Computed properties of BaSrPb2O6 (Fm-3m)

BaSrPb2O6 was modelled from BaTiO3 (Pm-3m) by replacing 50% of the Ba by Sr in an ordered pattern, then replacing Sr by Pb, then replacing Pb by Sr, then replacing Ti by Pb.

We optimised the atoms and lattice with plane-wave PBEsol in VASP, keeping the symmetry. For comparison we relaxed it with the machine-learned potential MACE-MPA-0 and LDA (Quantum ESPRESSO).

Computing times, on virtual CPUs of a shared server
Method | k-points | One run
PBEsol (VASP) | 6×6×6 | not given
LDA (Quantum ESPRESSO) | 6×6×6 | 1.9 min on 2 CPUs
r2SCAN (GPAW) | 6×6×6 | not given
MACE-MPA-0 | n/a | under 1 s on 1 CPU
One run is the wall time to compute the 10-atom cell from scratch, at fixed geometry with those k-points, plus any analysis of its bands, orbitals and charges, which differs between methods.

A machine-learned potential finds that this structure, once disturbed, distorts and gains at least 69 meV per atom.

The crystal is cubic (Fm-3m). Its primitive cell in POSCAR format:
BaSrPb2O6
1.0
4.2636 0 4.2636
0 4.2636 4.2636
-4.2636 0 4.2636
O Pb Sr Ba
6 2 1 1
Direct
0.25 0 0.75
0.75 0 0.25
0.75 0.5 0.75
0.25 0.5 0.25
0.25 0 0.25
0.75 0 0.75
0 0 0
0.5 0 0.5
0.25 0.5 0.75
0.75 0.5 0.25

Pb has 6 O at 2.13 Å.

Property | PBEsol | MACE-MPA-0 | LDA
Formation energy (eV/atom) | −1.730 | −1.796 | n/a
Volume per atom (Å³) | 15.50 | 16.12 | 14.95
Bulk modulus (GPa) | 120 | 104 | 131
Highest TO phonon at Γ (cm⁻¹) | 676 | 669 | n/a

It has no band gap in PBEsol.

At 0 K, PBEsol finds it unstable, with imaginary vibration at the zone centre (down to 190i cm⁻¹).